Relaxed structures: MgTi2Pd9

One point defect at a time was put into MgTi2Pd9: Ti vacancy; Pd vacancy (site 1 of 4); Mg-on-Pd antisite (site 4 of 4). The perfect cell has 48 atoms. Its lattice was held, and the atoms relaxed.

MgTi2Pd9 (P4/mmm), relaxed in r2SCAN:
{"group": "P4/mmm", "cell": {"a": 3.907, "c": 11.73}, "sites": [["Mg", "1a", 0, 0, 0], ["Pd", "1c", 0.5, 0.5, 0], ["Pd", "2e", 0, 0.5, 0.5], ["Pd", "2h", 0.5, 0.5, 0.3371], ["Pd", "4i", 0, 0.5, 0.1735], ["Ti", "2g", 0, 0, 0.3285]]}

MgTi2Pd9 (P4/mmm), relaxed in PBEsol:
{"group": "P4/mmm", "cell": {"a": 3.879, "c": 11.658}, "sites": [["Mg", "1a", 0, 0, 0], ["Pd", "1c", 0.5, 0.5, 0], ["Pd", "2e", 0, 0.5, 0.5], ["Pd", "2h", 0.5, 0.5, 0.3367], ["Pd", "4i", 0, 0.5, 0.1733], ["Ti", "2g", 0, 0, 0.329]]}

A neutral Ti vacancy in MgTi2Pd9 (P4/mmm), 48-atom cell, relaxed in r2SCAN:
{"group": "I4mm", "cell": {"a": 7.814, "c": 23.461}, "sites": [["Mg", "2a", 0, 0, 0.0003], ["Mg", "2a", 0, 0, 0.4995], ["Mg", "4b", 0, 0.5, 0.0018], ["Pd", "8c", 0.2489, 0.2489, 0.6685], ["Pd", "8c", 0.2494, 0.2494, 0.9999], ["Pd", "8c", 0.2498, 0.2498, 0.8316], ["Pd", "8d", 0, 0.2492, 0.75], ["Pd", "8d", 0, 0.2496, 0.5864], ["Pd", "8d", 0, 0.2501, 0.4133], ["Pd", "8d", 0, 0.2504, 0.9133], ["Pd", "8d", 0, 0.2508, 0.087], ["Pd", "8d", 0, 0.2517, 0.2504], ["Ti", "2a", 0, 0, 0.3351], ["Ti", "2a", 0, 0, 0.6649], ["Ti", "2a", 0, 0, 0.8359], ["Ti", "4b", 0, 0.5, 0.1649], ["Ti", "4b", 0, 0.5, 0.3324]]}

A neutral Ti vacancy in MgTi2Pd9 (P4/mmm), 48-atom cell, relaxed in PBEsol:
{"group": "I4mm", "cell": {"a": 7.758, "c": 23.317}, "sites": [["Mg", "2a", 0, 0, 0.0005], ["Mg", "2a", 0, 0, 0.4998], ["Mg", "4b", 0, 0.5, 0.0016], ["Pd", "8c", 0.2494, 0.2494, 0.6685], ["Pd", "8c", 0.2494, 0.2494, 0.9999], ["Pd", "8c", 0.2499, 0.2499, 0.8316], ["Pd", "8d", 0, 0.2495, 0.75], ["Pd", "8d", 0, 0.25, 0.5864], ["Pd", "8d", 0, 0.25, 0.4134], ["Pd", "8d", 0, 0.2501, 0.0871], ["Pd", "8d", 0, 0.2503, 0.9134], ["Pd", "8d", 0, 0.2511, 0.2502], ["Ti", "2a", 0, 0, 0.3346], ["Ti", "2a", 0, 0, 0.665], ["Ti", "2a", 0, 0, 0.8355], ["Ti", "4b", 0, 0.5, 0.165], ["Ti", "4b", 0, 0.5, 0.3326]]}

A neutral Pd vacancy (site 1 of 4) in MgTi2Pd9 (P4/mmm), 48-atom cell, relaxed in r2SCAN:
{"group": "I4/mmm", "cell": {"a": 7.814, "c": 23.461}, "sites": [["Mg", "8h", 0.2448, 0.2448, 0.5], ["Pd", "2a", 0, 0, 0], ["Pd", "4c", 0, 0.5, 0], ["Pd", "4e", 0, 0, 0.1684], ["Pd", "4e", 0, 0, 0.332], ["Pd", "8g", 0, 0.5, 0.1685], ["Pd", "16n", 0, 0.2496, 0.4135], ["Pd", "16n", 0, 0.25, 0.25], ["Pd", "16n", 0, 0.25, 0.0861], ["Ti", "16m", 0.2496, 0.2496, 0.1641]]}

A neutral Pd vacancy (site 1 of 4) in MgTi2Pd9 (P4/mmm), 48-atom cell, relaxed in PBEsol:
{"group": "I4/mmm", "cell": {"a": 7.758, "c": 23.317}, "sites": [["Mg", "8h", 0.2435, 0.2435, 0.5], ["Pd", "2a", 0, 0, 0], ["Pd", "4c", 0, 0.5, 0], ["Pd", "4e", 0, 0, 0.1682], ["Pd", "4e", 0, 0, 0.332], ["Pd", "8g", 0, 0.5, 0.1684], ["Pd", "16n", 0, 0.2497, 0.4132], ["Pd", "16n", 0, 0.25, 0.2499], ["Pd", "16n", 0, 0.2501, 0.0859], ["Ti", "16m", 0.2497, 0.2497, 0.1643]]}

A neutral Mg-on-Pd antisite (site 4 of 4) in MgTi2Pd9 (P4/mmm), 48-atom cell, relaxed in r2SCAN:
48
Lattice="0 7.8141 0 -7.8141 0 0 3.9071 3.9071 11.7304" pbc="T T T"
Mg -3.907 0.019 0.016
Pd -5.898 1.954 0.007
Pd -1.916 1.954 0.007
Mg -3.907 3.888 0.016
Pd -5.827 5.861 0.007
Pd -1.987 5.861 0.007
Mg 0 1.954 1.903
Pd -5.911 3.906 2.03
Pd -1.903 3.906 2.03
Pd 0 5.861 2.035
Pd -5.911 7.816 2.03
Pd -1.903 7.816 2.03
Pd -3.907 1.954 2.064
Pd -3.907 5.861 2.05
Pd -5.963 1.954 3.932
Pd -1.851 1.954 3.932
Ti -3.907 3.885 3.855
Ti -3.907 7.836 3.855
Ti 0 4.022 3.975
Pd -5.85 5.861 3.954
Pd -1.964 5.861 3.954
Ti 0 7.699 3.975
Pd -3.907 1.954 5.806
Pd -5.853 3.903 5.861
Pd -1.962 3.903 5.861
Pd -3.907 5.861 5.867
Pd 0 5.861 5.883
Pd -5.853 7.819 5.861
Pd -1.962 7.819 5.861
Pd 0 9.768 5.898
Pd -1.958 5.861 7.786
Pd 1.958 5.861 7.786
Pd -1.975 9.768 7.772
Pd 1.975 9.768 7.772
Ti -3.907 3.929 7.885
Ti 0 3.884 7.896
Ti -3.907 7.792 7.885
Ti 0 7.837 7.896
Pd -1.946 3.905 9.697
Pd 1.946 3.905 9.697
Pd -3.907 5.861 9.71
Pd 0 5.861 9.693
Pd -1.946 7.816 9.697
Pd 1.946 7.816 9.697
Pd -3.907 9.768 9.67
Pd 0 9.768 9.692
Mg -3.907 7.927 11.638
Mg -3.907 11.608 11.638

A neutral Mg-on-Pd antisite (site 4 of 4) in MgTi2Pd9 (P4/mmm), 48-atom cell, relaxed in PBEsol:
48
Lattice="0 7.7581 0 -7.7581 0 0 3.8791 3.8791 11.6583" pbc="T T T"
Mg -3.879 0.016 0.014
Pd -5.849 1.94 0.004
Pd -1.909 1.94 0.004
Mg -3.879 3.863 0.014
Pd -5.791 5.819 0.008
Pd -1.967 5.819 0.008
Mg 0 1.94 1.898
Pd -3.879 1.94 2.043
Pd -5.863 3.878 2.018
Pd -1.895 3.878 2.018
Pd -3.879 5.819 2.034
Pd 0 5.819 2.022
Pd -5.863 7.759 2.018
Pd -1.895 7.759 2.018
Ti -3.879 3.858 3.836
Ti -3.879 7.779 3.836
Pd -5.899 1.94 3.91
Pd -1.859 1.94 3.91
Ti 0 3.985 3.947
Pd -5.808 5.819 3.927
Pd -1.95 5.819 3.927
Ti 0 7.652 3.947
Pd -3.879 1.94 5.79
Pd -5.812 3.875 5.827
Pd -1.946 3.875 5.827
Pd -3.879 5.819 5.83
Pd 0 5.819 5.842
Pd -5.812 7.762 5.827
Pd -1.946 7.762 5.827
Pd 0 9.698 5.849
Pd -1.943 5.819 7.74
Pd 1.943 5.819 7.74
Pd -1.951 9.698 7.729
Pd 1.951 9.698 7.729
Ti -3.879 3.896 7.829
Ti 0 3.859 7.839
Ti -3.879 7.741 7.829
Ti 0 7.778 7.839
Pd -1.933 3.877 9.639
Pd 1.933 3.877 9.639
Pd -3.879 5.819 9.649
Pd 0 5.819 9.631
Pd -1.933 7.76 9.639
Pd 1.933 7.76 9.639
Pd -3.879 9.698 9.613
Pd 0 9.698 9.64
Mg -3.879 7.859 11.571
Mg -3.879 11.536 11.571
